Tetragonal Ca2MoO4 from first principles

This crystal was derived from Sr2MoO4 (I4/mmm) by replacing Sr by Ca.

Method
The geometry is from r2SCAN (VASP, 520 eV cutoff) under symmetry constraints. Single-point runs followed with RPA@r2SCAN (VASP). Values from PBEsol (Quantum ESPRESSO) and the machine-learned potential PET-MAD-S 1.6 follow a separate relaxation.

Computing times, on virtual CPUs of a shared AMD EPYC server
Method | k-points | One run
r2SCAN (VASP) | 11×11×11 | not given
r2SCAN (GPAW) | 11×11×11 | 18 min on 8 CPUs
PBEsol (Quantum ESPRESSO) | 11×11×11 | not given
r2SCAN-L (VASP) | 11×11×11 | not given
RPA@r2SCAN (VASP) | n/a | not given
PET-MAD-S 1.6 | n/a | under 1 s on 1 CPU
PBEsol+DMFT (w2dynamics) | 12×12×12 | not given
One run is the wall time to compute the 7-atom cell from scratch, at fixed geometry with those k-points, plus any analysis of its bands, orbitals and charges, which differs between methods. The RPA's time for a cell covers about twenty starts of its program, on the primitive cell and several k-meshes, which count as one run. DMFT's k-points and times are for primitive cells, which can have fewer atoms, and one run covers its bands and all the iterations of its loop.

A machine-learned potential finds that this structure, once disturbed, distorts and gains at least 92 meV per atom. The RPA's numerical error is about 5 meV per atom in a crystal with a clear gap and 15 in one without, or at times three times that, so it doesn't resolve smaller differences. The density of states is a broadened average over interpolated bands, and can be 20% or more from the value at the Fermi level itself.

Structure
The crystal is tetragonal, I4/mmm (No. 139), with a = 3.846 Å, c = 12.291 Å. Its sites are O 4c (0, 1/2, 0), 4e (0, 0, 0.1697); Ca 4e (0, 0, 0.3496); Mo 2a (0, 0, 0).

Properties
Property | Method and value
Formation energy (eV/atom) | r2SCAN gives −2.722, PBEsol gives −2.576, RPA@r2SCAN gives −2.625
Volume per atom (Å³) | r2SCAN gives 12.99, PBEsol gives 12.73, PET-MAD-S 1.6 gives 12.94
Bulk modulus (GPa) | PET-MAD-S 1.6 gives 153
Density of states at E_F (states/eV per atom) | r2SCAN gives 0.34, PBEsol gives 0.38

It has no band gap in r2SCAN, and the states at the Fermi level are mainly Mo d. Dynamical mean-field theory (PBEsol+DMFT in w2dynamics; U = 3.7 eV and J = 0.53 eV on Mo d; a static U of 8 eV on O p) describes the paramagnet at 600 K. Such results depend on U and J, and some true Mott insulators stay metals. The paramagnet is a metal whose quasiparticles are damped, so its mass enhancement is rough. It has a mass enhancement of 1.8 and unscreened d moments of up to 0.7 μB.

Stability
At 0 K, PET-MAD-S 1.6 finds it unstable, with imaginary vibration at the zone centre (down to 44i cm⁻¹).